Relaxed structures: NbS

Hydrostatic pressure was applied to NbS. The atoms and the lattice relaxed at each pressure.

NbS (P63/mmc), relaxed in BLYP (VASP):
{"group": "P6_3/mmc", "cell": {"a": 3.386, "c": 6.764}, "sites": [["Nb", "2a", 0, 0, 0], ["S", "2c", "1/3", "2/3", 0.25]]}

NbS (P63/mmc), relaxed in MS2 (VASP):
{"group": "P6_3/mmc", "cell": {"a": 3.287, "c": 6.698}, "sites": [["Nb", "2a", 0, 0, 0], ["S", "2c", "1/3", "2/3", 0.25]]}

NbS (P63/mmc), relaxed in HSE12s (our DFT code):
{"group": "P6_3/mmc", "cell": {"a": 3.266, "c": 6.581}, "sites": [["Nb", "2a", 0, 0, 0], ["S", "2c", "1/3", "2/3", 0.25]]}

NbS (P63/mmc), relaxed in LDA (SIESTA):
{"group": "P6_3/mmc", "cell": {"a": 3.246, "c": 6.566}, "sites": [["Nb", "2a", 0, 0, 0], ["S", "2c", "1/3", "2/3", 0.25]]}

NbS (P63/mmc), at 2.5 GPa, relaxed in r2SCAN (our DFT code):
{"group": "P6_3/mmc", "cell": {"a": 3.28, "c": 6.614}, "sites": [["Nb", "2a", 0, 0, 0], ["S", "2c", "1/3", "2/3", 0.25]]}

NbS (P63/mmc), at 2.5 GPa, relaxed in PBEsol (ABINIT):
{"group": "P6_3/mmc", "cell": {"a": 3.238, "c": 6.584}, "sites": [["Nb", "2a", 0, 0, 0], ["S", "2c", "1/3", "2/3", 0.25]]}

NbS (P63/mmc), at 2.5 GPa, relaxed in BLYP (VASP):
{"group": "P6_3/mmc", "cell": {"a": 3.364, "c": 6.742}, "sites": [["Nb", "2a", 0, 0, 0], ["S", "2c", "1/3", "2/3", 0.25]]}

NbS (P63/mmc), at 2.5 GPa, relaxed in MS2 (VASP):
{"group": "P6_3/mmc", "cell": {"a": 3.27, "c": 6.679}, "sites": [["Nb", "2a", 0, 0, 0], ["S", "2c", "1/3", "2/3", 0.25]]}

NbS (P63/mmc), at 2.5 GPa, relaxed in HSE06 (our DFT code):
{"group": "P6_3/mmc", "cell": {"a": 3.254, "c": 6.573}, "sites": [["Nb", "2a", 0, 0, 0], ["S", "2c", "1/3", "2/3", 0.25]]}

NbS (P63/mmc), at 2.5 GPa, relaxed in HSE12s (our DFT code):
{"group": "P6_3/mmc", "cell": {"a": 3.251, "c": 6.562}, "sites": [["Nb", "2a", 0, 0, 0], ["S", "2c", "1/3", "2/3", 0.25]]}

NbS (P63/mmc), at 2.5 GPa, relaxed in LDA (SIESTA):
{"group": "P6_3/mmc", "cell": {"a": 3.231, "c": 6.552}, "sites": [["Nb", "2a", 0, 0, 0], ["S", "2c", "1/3", "2/3", 0.25]]}

NbS (P63/mmc), at 5 GPa, relaxed in r2SCAN (our DFT code):
{"group": "P6_3/mmc", "cell": {"a": 3.264, "c": 6.596}, "sites": [["Nb", "2a", 0, 0, 0], ["S", "2c", "1/3", "2/3", 0.25]]}

NbS (P63/mmc), at 5 GPa, relaxed in PBEsol (ABINIT):
{"group": "P6_3/mmc", "cell": {"a": 3.223, "c": 6.568}, "sites": [["Nb", "2a", 0, 0, 0], ["S", "2c", "1/3", "2/3", 0.25]]}

NbS (P63/mmc), at 5 GPa, relaxed in BLYP (VASP):
{"group": "P6_3/mmc", "cell": {"a": 3.344, "c": 6.721}, "sites": [["Nb", "2a", 0, 0, 0], ["S", "2c", "1/3", "2/3", 0.25]]}

NbS (P63/mmc), at 5 GPa, relaxed in MS2 (VASP):
{"group": "P6_3/mmc", "cell": {"a": 3.254, "c": 6.661}, "sites": [["Nb", "2a", 0, 0, 0], ["S", "2c", "1/3", "2/3", 0.25]]}

NbS (P63/mmc), at 5 GPa, relaxed in HSE06 (our DFT code):
{"group": "P6_3/mmc", "cell": {"a": 3.239, "c": 6.556}, "sites": [["Nb", "2a", 0, 0, 0], ["S", "2c", "1/3", "2/3", 0.25]]}

NbS (P63/mmc), at 5 GPa, relaxed in HSE12s (our DFT code):
{"group": "P6_3/mmc", "cell": {"a": 3.236, "c": 6.546}, "sites": [["Nb", "2a", 0, 0, 0], ["S", "2c", "1/3", "2/3", 0.25]]}

NbS (P63/mmc), at 5 GPa, relaxed in LDA (SIESTA):
{"group": "P6_3/mmc", "cell": {"a": 3.217, "c": 6.536}, "sites": [["Nb", "2a", 0, 0, 0], ["S", "2c", "1/3", "2/3", 0.25]]}

NbS (P63/mmc), at 7.5 GPa, relaxed in r2SCAN (our DFT code):
{"group": "P6_3/mmc", "cell": {"a": 3.249, "c": 6.579}, "sites": [["Nb", "2a", 0, 0, 0], ["S", "2c", "1/3", "2/3", 0.25]]}

NbS (P63/mmc), at 7.5 GPa, relaxed in PBEsol (ABINIT):
{"group": "P6_3/mmc", "cell": {"a": 3.209, "c": 6.552}, "sites": [["Nb", "2a", 0, 0, 0], ["S", "2c", "1/3", "2/3", 0.25]]}

NbS (P63/mmc), at 7.5 GPa, relaxed in BLYP (VASP):
{"group": "P6_3/mmc", "cell": {"a": 3.325, "c": 6.702}, "sites": [["Nb", "2a", 0, 0, 0], ["S", "2c", "1/3", "2/3", 0.25]]}

NbS (P63/mmc), at 7.5 GPa, relaxed in MS2 (VASP):
{"group": "P6_3/mmc", "cell": {"a": 3.239, "c": 6.644}, "sites": [["Nb", "2a", 0, 0, 0], ["S", "2c", "1/3", "2/3", 0.25]]}

NbS (P63/mmc), at 7.5 GPa, relaxed in HSE06 (our DFT code):
{"group": "P6_3/mmc", "cell": {"a": 3.225, "c": 6.541}, "sites": [["Nb", "2a", 0, 0, 0], ["S", "2c", "1/3", "2/3", 0.25]]}

NbS (P63/mmc), at 7.5 GPa, relaxed in HSE12s (our DFT code):
{"group": "P6_3/mmc", "cell": {"a": 3.223, "c": 6.53}, "sites": [["Nb", "2a", 0, 0, 0], ["S", "2c", "1/3", "2/3", 0.25]]}

NbS (P63/mmc), at 7.5 GPa, relaxed in LDA (SIESTA):
{"group": "P6_3/mmc", "cell": {"a": 3.203, "c": 6.523}, "sites": [["Nb", "2a", 0, 0, 0], ["S", "2c", "1/3", "2/3", 0.25]]}
